Relaxed structures: ZnSnO3

Films of ZnSnO3 with (10-11) faces were cut to different thicknesses. Each has the bulk's composition, and bare surfaces. The in-plane lattice was held at the bulk's, and all atoms relaxed.

ZnSnO3 (R-3), relaxed in r2SCAN+D3(BJ)-ATM:
{"group": "R-3", "cell": {"a": 5.29, "c": 14.014}, "sites": [["O", "18f", 0.0072, 0.3058, 0.2517], ["Sn", "6c", 0, 0, 0.3505], ["Zn", "6c", 0, 0, 0.1353]]}

The (10-11) surface of ZnSnO3 (R-3), 4.4 Å film, relaxed in HSE06:
10
Lattice="5.2933 0 0 -2.6466 4.9484 0 0 0 16.9343" pbc="T T F"
O 3.716 1.829 6.281
Sn -0.081 0.998 7.046
O -1.455 4.549 7.287
Zn 2.989 2.856 7.832
O 1.087 2.312 8.092
O 4.206 0.567 8.843
Zn 2.304 0.023 9.102
O -1.192 3.278 9.648
Sn 0.081 1.881 9.889
O 1.577 1.051 10.654

The (10-11) surface of ZnSnO3 (R-3), 4.4 Å film, relaxed in PBEsol:
10
Lattice="5.3076 0 0 -2.6538 4.9196 0 0 0 16.9343" pbc="T T F"
O 3.683 1.807 6.305
Sn -0.09 0.986 7.047
O -1.433 4.513 7.289
Zn 2.996 2.83 7.875
O 1.081 2.345 8.075
O 4.227 0.518 8.859
Zn 2.311 0.033 9.059
O -1.221 3.27 9.646
Sn 0.09 1.876 9.887
O 1.625 1.056 10.629

The (10-11) surface of ZnSnO3 (R-3), 4.4 Å film, relaxed in r2SCAN:
10
Lattice="5.2993 0 0 -2.6497 4.9299 0 0 0 16.9343" pbc="T T F"
O 3.674 1.816 6.319
Sn -0.088 0.996 7.042
O -1.438 4.534 7.291
Zn 2.978 2.855 7.874
O 1.069 2.344 8.081
O 4.231 0.524 8.853
Zn 2.321 0.013 9.06
O -1.211 3.265 9.644
Sn 0.088 1.872 9.892
O 1.625 1.052 10.615

The (10-11) surface of ZnSnO3 (R-3), 4.4 Å film, relaxed in r2SCAN+D3(BJ)-ATM:
10
Lattice="5.2903 0 0 -2.6452 4.9148 0 0 0 16.9343" pbc="T T F"
O 3.656 1.806 6.328
Sn -0.088 0.996 7.042
O -1.429 4.522 7.288
Zn 2.968 2.851 7.882
O 1.058 2.35 8.08
O 4.232 0.51 8.855
Zn 2.323 0.008 9.052
O -1.216 3.252 9.646
Sn 0.088 1.864 9.892
O 1.634 1.054 10.606

The (10-11) surface of ZnSnO3 (R-3), 8.7 Å film, relaxed in HSE06:
20
Lattice="5.2933 0 0 -2.6466 4.9484 0 0 0 21.3024" pbc="T T F"
O 3.638 1.773 6.338
Sn -0.075 1.068 7.104
O -1.432 4.583 7.234
Zn 2.836 2.9 7.733
O 0.881 2.517 8.148
O 4.342 0.408 8.822
Zn -0.165 4.603 8.906
O -1.54 3.038 9.576
Sn -0.006 1.719 10.054
O 1.792 0.912 10.366
O 0.855 3.407 10.936
Sn 2.653 2.6 11.248
O 4.186 1.281 11.726
Zn 0.165 4.664 12.396
O -1.695 3.911 12.481
O 1.766 1.802 13.154
Zn -0.189 1.419 13.569
O 1.432 4.685 14.068
Sn 2.721 3.251 14.198
O -0.991 2.546 14.965

The (10-11) surface of ZnSnO3 (R-3), 8.7 Å film, relaxed in PBEsol:
20
Lattice="5.3076 0 0 -2.6538 4.9196 0 0 0 21.3024" pbc="T T F"
O 3.599 1.757 6.352
Sn -0.088 1.069 7.099
O -1.426 4.547 7.212
Zn 2.825 2.885 7.752
O 0.871 2.55 8.144
O 4.361 0.362 8.825
Zn -0.164 4.574 8.867
O -1.541 3.033 9.557
Sn -0.005 1.697 10.06
O 1.814 0.893 10.344
O 0.84 3.401 10.958
Sn 2.659 2.597 11.242
O 4.195 1.261 11.746
Zn 0.164 4.64 12.435
O -1.707 3.932 12.477
O 1.783 1.744 13.158
Zn -0.172 1.408 13.55
O 1.426 4.666 14.091
Sn 2.742 3.225 14.203
O -0.945 2.537 14.95

The (10-11) surface of ZnSnO3 (R-3), 8.7 Å film, relaxed in r2SCAN:
20
Lattice="5.2993 0 0 -2.6497 4.9299 0 0 0 21.3024" pbc="T T F"
O 3.603 1.77 6.36
Sn -0.083 1.069 7.093
O -1.425 4.566 7.23
Zn 2.822 2.903 7.756
O 0.868 2.536 8.15
O 4.354 0.382 8.82
Zn -0.156 4.579 8.892
O -1.544 3.034 9.57
Sn -0.005 1.705 10.054
O 1.805 0.901 10.356
O 0.845 3.402 10.947
Sn 2.655 2.597 11.249
O 4.194 1.269 11.732
Zn 0.156 4.654 12.411
O -1.704 3.921 12.482
O 1.782 1.766 13.153
Zn -0.172 1.4 13.546
O 1.425 4.667 14.072
Sn 2.733 3.234 14.209
O -0.954 2.533 14.942

The (10-11) surface of ZnSnO3 (R-3), 8.7 Å film, relaxed in r2SCAN+D3(BJ)-ATM:
20
Lattice="5.2903 0 0 -2.6452 4.9148 0 0 0 21.3024" pbc="T T F"
O 3.59 1.759 6.368
Sn -0.084 1.066 7.096
O -1.417 4.551 7.23
Zn 2.814 2.896 7.763
O 0.863 2.533 8.155
O 4.352 0.372 8.823
Zn -0.153 4.56 8.894
O -1.542 3.024 9.571
Sn -0.004 1.696 10.055
O 1.805 0.895 10.356
O 0.84 3.394 10.946
Sn 2.649 2.593 11.247
O 4.187 1.265 11.732
Zn 0.153 4.645 12.409
O -1.707 3.917 12.479
O 1.782 1.757 13.147
Zn -0.168 1.393 13.539
O 1.417 4.653 14.072
Sn 2.729 3.224 14.207
O -0.945 2.53 14.935

The (10-11) surface of ZnSnO3 (R-3), 13.1 Å film, relaxed in HSE06:
30
Lattice="5.2933 0 0 -2.6466 4.9484 0 0 0 25.6704" pbc="T T F"
O 3.646 1.781 6.345
Sn -0.069 1.058 7.1
O -1.425 4.575 7.252
Zn 2.847 2.892 7.764
O 0.889 2.496 8.157
O 4.337 0.422 8.816
Zn -0.161 4.61 8.921
O -1.557 3.052 9.613
Sn -0.002 1.729 10.048
O 1.799 0.899 10.412
O 0.848 3.421 10.889
Sn 2.651 2.631 11.311
O 4.231 1.316 11.724
Zn 0.006 4.693 12.216
O -1.875 4.006 12.594
O 1.875 1.753 13.077
Zn -0.006 1.065 13.454
O 1.062 4.442 13.947
Sn 2.643 3.127 14.36
O -0.848 2.338 14.781
O -1.799 4.86 15.259
Sn 0.002 4.03 15.623
O 1.557 2.707 16.057
Zn 0.161 1.149 16.749
O 3.603 0.388 16.854
O -0.889 3.263 17.513
Zn 2.446 2.867 17.906
O 1.425 1.184 18.419
Sn 0.069 4.7 18.57
O 1.648 3.978 19.325

The (10-11) surface of ZnSnO3 (R-3), 13.1 Å film, relaxed in PBEsol:
30
Lattice="5.3076 0 0 -2.6538 4.9196 0 0 0 25.6704" pbc="T T F"
O 3.607 1.775 6.349
Sn -0.086 1.065 7.088
O -1.422 4.545 7.227
Zn 2.833 2.881 7.775
O 0.876 2.531 8.148
O 4.348 0.383 8.811
Zn -0.164 4.582 8.883
O -1.565 3.051 9.589
Sn -0.007 1.709 10.048
O 1.815 0.881 10.394
O 0.834 3.424 10.888
Sn 2.652 2.634 11.302
O 4.234 1.298 11.736
Zn 0.004 4.675 12.219
O -1.877 4.012 12.6
O 1.877 1.713 13.07
Zn -0.004 1.05 13.451
O 1.074 4.427 13.934
Sn 2.655 3.091 14.368
O -0.834 2.301 14.783
O -1.815 4.845 15.276
Sn 0.007 4.017 15.622
O 1.565 2.674 16.081
Zn 0.164 1.143 16.787
O 3.613 0.422 16.859
O -0.876 3.194 17.523
Zn 2.474 2.844 17.895
O 1.422 1.18 18.443
Sn 0.086 4.66 18.582
O 1.701 3.95 19.322

The (10-11) surface of ZnSnO3 (R-3), 13.1 Å film, relaxed in r2SCAN:
30
Lattice="5.2993 0 0 -2.6497 4.9299 0 0 0 25.6704" pbc="T T F"
O 3.612 1.778 6.363
Sn -0.078 1.059 7.088
O -1.418 4.558 7.247
Zn 2.832 2.893 7.782
O 0.876 2.515 8.156
O 4.348 0.396 8.813
Zn -0.152 4.582 8.905
O -1.561 3.046 9.604
Sn -0.002 1.712 10.048
O 1.811 0.885 10.402
O 0.841 3.418 10.889
Sn 2.652 2.629 11.307
O 4.235 1.305 11.731
Zn 0.005 4.682 12.215
O -1.874 4.006 12.596
O 1.874 1.731 13.074
Zn -0.005 1.055 13.455
O 1.065 4.432 13.939
Sn 2.647 3.108 14.363
O -0.841 2.319 14.781
O -1.811 4.852 15.268
Sn 0.002 4.025 15.622
O 1.561 2.691 16.067
Zn 0.152 1.155 16.765
O 3.601 0.412 16.857
O -0.876 3.222 17.514
Zn 2.467 2.844 17.889
O 1.418 1.179 18.424
Sn 0.078 4.678 18.582
O 1.687 3.959 19.308

The (10-11) surface of ZnSnO3 (R-3), 13.1 Å film, relaxed in r2SCAN+D3(BJ)-ATM:
30
Lattice="5.2903 0 0 -2.6452 4.9148 0 0 0 25.6704" pbc="T T F"
O 3.602 1.761 6.375
Sn -0.075 1.05 7.096
O -1.408 4.537 7.252
Zn 2.827 2.88 7.793
O 0.874 2.506 8.165
O 4.348 0.38 8.821
Zn -0.145 4.556 8.911
O -1.557 3.031 9.608
Sn 0 1.697 10.055
O 1.813 0.875 10.407
O 0.84 3.405 10.89
Sn 2.649 2.62 11.31
O 4.229 1.296 11.736
Zn 0.005 4.667 12.214
O -1.87 3.995 12.597
O 1.87 1.725 13.074
Zn -0.005 1.052 13.457
O 1.062 4.423 13.935
Sn 2.641 3.1 14.361
O -0.84 2.314 14.78
O -1.813 4.845 15.264
Sn 0 4.022 15.616
O 1.557 2.689 16.062
O 3.587 0.424 16.849
Zn 0.145 1.164 16.76
O -0.874 3.214 17.505
Zn 2.464 2.84 17.877
O 1.408 1.182 18.419
Sn 0.075 4.67 18.575
O 1.689 3.959 19.295

The (10-11) surface of ZnSnO3 (R-3), 17.5 Å film, relaxed in HSE06:
40
Lattice="5.2933 0 0 -2.6466 4.9484 0 0 0 30.0384" pbc="T T F"
O 3.64 1.8 6.348
Sn -0.075 1.078 7.103
O -1.43 4.595 7.254
Zn 2.841 2.912 7.765
O 0.882 2.517 8.16
O 4.332 0.441 8.819
Zn -0.166 4.629 8.925
O -1.562 3.069 9.615
Sn -0.006 1.748 10.049
O 1.793 0.917 10.411
O 0.841 3.439 10.901
Sn 2.646 2.644 11.309
O 4.229 1.329 11.726
Zn 0.009 4.707 12.243
O -1.879 4.017 12.594
O 1.878 1.768 13.073
Zn 0.003 1.08 13.441
O 1.045 4.459 13.982
Sn 2.646 3.143 14.359
O -0.838 2.33 14.803
O -1.809 4.868 15.235
Sn 0.001 4.055 15.679
O 1.602 2.739 16.057
Zn -0.003 1.17 16.597
O 3.415 0.482 16.965
O -0.768 3.182 17.444
Zn 2.638 2.492 17.795
O 1.064 0.921 18.312
Sn 0.001 4.554 18.729
O 1.805 3.76 19.138
O 3.5 1.332 19.628
Sn 0.006 0.502 19.99
O -1.085 4.129 20.424
Zn 2.813 2.569 21.113
O 0.962 1.809 21.22
O 1.764 4.681 21.879
Zn -0.194 4.286 22.273
O -1.216 2.603 22.784
Sn 0.075 1.172 22.936
O 1.654 0.45 23.691

The (10-11) surface of ZnSnO3 (R-3), 17.5 Å film, relaxed in PBEsol:
40
Lattice="5.3076 0 0 -2.6538 4.9196 0 0 0 30.0384" pbc="T T F"
O 3.587 1.812 6.345
Sn -0.106 1.102 7.084
O -1.442 4.582 7.222
Zn 2.814 2.919 7.77
O 0.856 2.57 8.143
O 4.331 0.417 8.806
Zn -0.182 4.617 8.878
O -1.581 3.083 9.584
Sn -0.023 1.743 10.042
O 1.797 0.914 10.383
O 0.816 3.455 10.895
Sn 2.636 2.659 11.293
O 4.221 1.322 11.731
Zn -0.002 4.7 12.244
O -1.889 4.032 12.595
O 1.871 1.737 13.058
Zn -0.005 1.072 13.429
O 1.051 4.45 13.966
Sn 2.652 3.113 14.362
O -0.831 2.299 14.799
O -1.823 4.858 15.239
Sn 0.002 4.044 15.677
O 1.603 2.706 16.072
Zn 0.005 1.165 16.61
O 3.437 0.5 16.98
O -0.764 3.125 17.444
Zn 2.656 2.457 17.795
O 1.087 0.915 18.308
Sn 0.018 4.497 18.745
O 1.838 3.701 19.143
O 3.511 1.323 19.655
Sn 0.023 0.494 19.996
O -1.072 4.074 20.454
O 0.977 1.82 21.232
Zn 2.836 2.539 21.16
O 1.797 4.587 21.895
Zn -0.16 4.237 22.268
O -1.212 2.574 22.817
Sn 0.106 1.135 22.954
O 1.72 0.424 23.694

The (10-11) surface of ZnSnO3 (R-3), 17.5 Å film, relaxed in r2SCAN:
40
Lattice="5.2993 0 0 -2.6497 4.9299 0 0 0 30.0384" pbc="T T F"
O 3.6 1.806 6.363
Sn -0.091 1.087 7.088
O -1.431 4.586 7.246
Zn 2.819 2.922 7.781
O 0.863 2.544 8.156
O 4.337 0.42 8.813
Zn -0.164 4.608 8.905
O -1.572 3.069 9.603
Sn -0.013 1.737 10.047
O 1.799 0.91 10.396
O 0.829 3.441 10.9
Sn 2.642 2.646 11.304
O 4.227 1.321 11.73
Zn 0.004 4.699 12.242
O -1.882 4.019 12.595
O 1.874 1.749 13.068
Zn 0 1.07 13.437
O 1.047 4.45 13.972
Sn 2.648 3.124 14.362
O -0.834 2.311 14.8
O -1.816 4.86 15.239
Sn 0.001 4.047 15.677
O 1.603 2.722 16.066
Zn 0 1.172 16.602
O 3.426 0.492 16.971
O -0.768 3.153 17.443
Zn 2.646 2.472 17.797
O 1.072 0.921 18.308
Sn 0.008 4.525 18.735
O 1.821 3.731 19.139
O 3.5 1.331 19.642
Sn 0.013 0.504 19.992
O -1.077 4.102 20.436
Zn 2.814 2.563 21.133
O 0.963 1.821 21.226
O 1.787 4.628 21.883
Zn -0.17 4.25 22.258
O -1.219 2.586 22.792
Sn 0.091 1.155 22.95
O 1.7 0.436 23.676

The (10-11) surface of ZnSnO3 (R-3), 17.5 Å film, relaxed in r2SCAN+D3(BJ)-ATM:
40
Lattice="5.2903 0 0 -2.6452 4.9148 0 0 0 30.0384" pbc="T T F"
O 3.595 1.778 6.38
Sn -0.082 1.067 7.1
O -1.414 4.555 7.256
Zn 2.82 2.898 7.797
O 0.867 2.524 8.17
O 4.343 0.395 8.825
Zn -0.151 4.572 8.917
O -1.563 3.044 9.612
Sn -0.005 1.712 10.058
O 1.806 0.889 10.407
O 0.832 3.419 10.904
Sn 2.644 2.629 11.311
O 4.225 1.303 11.739
Zn 0.007 4.676 12.243
O -1.873 4 12.6
O 1.873 1.736 13.072
Zn 0.003 1.06 13.443
O 1.046 4.435 13.972
Sn 2.644 3.109 14.364
O -0.83 2.301 14.804
O -1.815 4.848 15.235
Sn 0.001 4.04 15.674
O 1.599 2.715 16.067
Zn -0.003 1.174 16.595
O 3.418 0.499 16.966
O -0.772 3.15 17.439
Zn 2.638 2.474 17.796
O 1.065 0.931 18.299
Sn 0.002 4.521 18.728
O 1.813 3.731 19.135
O 3.484 1.345 19.631
Sn 0.005 0.522 19.981
O -1.083 4.105 20.426
Zn 2.796 2.577 21.122
O 0.947 1.84 21.213
O 1.778 4.625 21.869
Zn -0.175 4.252 22.242
O -1.232 2.595 22.782
Sn 0.082 1.168 22.938
O 1.695 0.457 23.658
